Relaxed structures: InGaAlAs3

Films of InGaAlAs3 with (010) faces were cut to different thicknesses. Each has the bulk's composition, and bare surfaces. Indices refer to the conventional cell of the ordered crystal (Imm2). On the tetragonal axes of the simpler crystal in which Al and Ga aren't told apart, (010) is of the type {100}. The in-plane lattice was held at the bulk's, and all atoms relaxed.

The (010) surface of InGaAlAs3 (Imm2), 10.4 Å film, relaxed in PBE (GPAW):
30
Lattice="17.6774 0 0 0 4.1604 0 0 0 21.3323" pbc="T T F"
As 7.477 0 6.17
As 1.43 0 6.318
As 12.97 0 6.303
Al 2.572 2.08 7.013
Ga 8.612 2.08 6.96
In 14.385 2.08 6.957
Ga 0.224 0 8.528
In 6.061 0 8.452
Al 11.851 0 8.531
As 16.473 2.08 8.545
As 4.425 2.08 8.602
As 10.447 2.08 8.623
As 1.596 0 10.666
As 7.567 0 10.666
As 13.184 0 10.666
Al 3.027 2.08 10.666
Ga 8.99 2.08 10.666
In 14.845 2.08 10.666
As 4.425 2.08 12.73
As 10.447 2.08 12.71
Ga 0.224 0 12.804
Al 11.851 0 12.801
As 16.473 2.08 12.787
In 6.061 0 12.881
Al 2.572 2.08 14.319
Ga 8.612 2.08 14.372
In 14.385 2.08 14.376
As 1.43 0 15.014
As 12.97 0 15.03
As 7.477 0 15.163
